Hexagonal Ta3Nb5N8 from first principles

Ta3Nb5N8 was derived from Ta3Nb5N8 (P3m1; itself made from NbN by substitution) by rearranging the Nb and Ta atoms into a pattern of space group P-6m2.

Structure relaxed by r2SCAN in the program VASP. Also run on that structure: LDA (Quantum ESPRESSO). Relaxed separately: the machine-learned potential MACE-MPA-0.

Computing times, on virtual CPUs of a shared Intel Xeon server
Method | k-points | One run
r2SCAN (VASP) | 13×13×2 | not given
r2SCAN (GPAW) | 13×13×2 | 11 min on 8 CPUs
LDA (Quantum ESPRESSO) | 13×13×2 | not given
MACE-MPA-0 | n/a | under 1 s on 1 CPU
One run is the wall time to compute the 16-atom cell from scratch, at fixed geometry with those k-points, plus any analysis of its bands, orbitals and charges, which differs between methods.

The density of states is a broadened average over interpolated bands, and can be 20% or more from the value at the Fermi level itself. The k-mesh alone can make changes of about 3% in the density of states, so its trend here is hardly resolved.

{"space_group": "P-6m2 (No. 187)", "abc_angstrom": [2.948, 2.948, 23.056], "angles": [90, 90, 120], "sites": [["N", "2i", 0.6667, 0.3333, 0.3121], ["N", "2i", 0.6667, 0.3333, 0.1878], ["N", "2i", 0.6667, 0.3333, 0.0625], ["N", "2i", 0.6667, 0.3333, 0.4379], ["Nb", "2g", 0, 0, 0.1248], ["Nb", "1a", 0, 0, 0], ["Ta", "2g", 0, 0, 0.2499], ["Nb", "2g", 0, 0, 0.375], ["Ta", "1b", 0, 0, 0.5]]}

Formation energy (eV/atom): r2SCAN gives −1.372, MACE-MPA-0 gives −1.091
Volume per atom (Å³): r2SCAN gives 10.85, MACE-MPA-0 gives 10.91
Bulk modulus (GPa): MACE-MPA-0 gives 405
Density of states within 0.4 eV of E_F (states/eV per atom): r2SCAN gives 0.10, LDA gives 0.14

It has no band gap in r2SCAN, and the states at the Fermi level are mainly Nb d and Ta d.

At 0 K, MACE-MPA-0 finds no imaginary vibration in a supercell of 64 atoms.